Orthorhombic W2CoNi from first principles

W2CoNi was built from W2RuNi (Pmm2; itself made from WIr by substitution) by replacing Ru by Co.

Method
We optimised the atoms and lattice with plane-wave r2SCAN in our DFT code, keeping the symmetry. For comparison we relaxed it with the hybrid HSE06 (our DFT code) and PBEsol (our DFT code).

Computing times, on virtual CPUs of a shared AMD EPYC server
Method | k-points | One run
r2SCAN (our DFT code) | 14×9×8 | 74 s on 1 CPU
PBEsol (our DFT code) | 14×9×8 | 63 s on 1 CPU
r2SCAN (our DFT code, second run) | 14×9×8 | 49 s on 1 CPU
HSE06 (our DFT code) | 11×7×7 | 2.1 min on 2 CPUs
RPA@r2SCAN (VASP) | n/a | not given
One run is the wall time to compute the 4-atom cell from scratch, at fixed geometry with those k-points, plus any analysis of its bands, orbitals and charges, which differs between methods. The RPA's time for a cell covers about twenty starts of its program, on the primitive cell and several k-meshes, which count as one run.

A machine-learned potential finds that this structure, once disturbed, distorts and gains at least 5 meV per atom. The properties listed below are for a state with no moment on Co or Ni. HSE06 tends to make a metal's bands too wide and its moments too large, so a GGA is often nearer to measurement. The density of states is a broadened average over interpolated bands, and can be 20% or more from the value at the Fermi level itself.

Structure
data_W2CoNi
_symmetry_space_group_name_H-M 'Pmm2'
_symmetry_Int_Tables_number 25
_cell_length_a 2.648
_cell_length_b 4.253
_cell_length_c 4.586
_cell_angle_alpha 90
_cell_angle_beta 90
_cell_angle_gamma 90
loop_
_atom_site_label
_atom_site_fract_x
_atom_site_fract_y
_atom_site_fract_z
Ni1 0.5 0 0.6665
Co1 0.5 0.5 0.3355
W1 0 0 0.1811
W2 0 0.5 0.8169

Properties
Property | r2SCAN | HSE06 | PBEsol
Formation energy (eV/atom) | 0.139 | 0.345 | 0.005
Volume per atom (Å³) | 12.91 | 12.79 | 12.79
Bulk modulus (GPa) | n/a | 303 | 298
Density of states at E_F (states/eV per atom) | 0.65 | 0.48 | 0.68
Shear modulus (GPa) | n/a | 91 | 100
Debye temperature from elasticity (K) | n/a | 344 | 361

It has no band gap in r2SCAN, and the states at the Fermi level are mainly W d, Co d and Ni d. It has none in HSE06 either.

Stability
At 0 K, r2SCAN finds no imaginary vibration at the zone centre, though the machine-learned potential SevenNet-l3i5 finds it unstable, with imaginary vibration at the zone centre (down to 48i cm⁻¹). In r2SCAN it is unstable against its elements. The RPA's numerical error is about 5 meV per atom in a crystal with a clear gap and 15 in one without, or at times three times that, so it doesn't resolve smaller differences. Its formation energies count from magnetic elements whose own energies can be 0.1 to 0.2 eV per atom off. In RPA@r2SCAN (VASP), at the r2SCAN geometry, this crystal's formation energy from the elements is 0.108 eV/atom.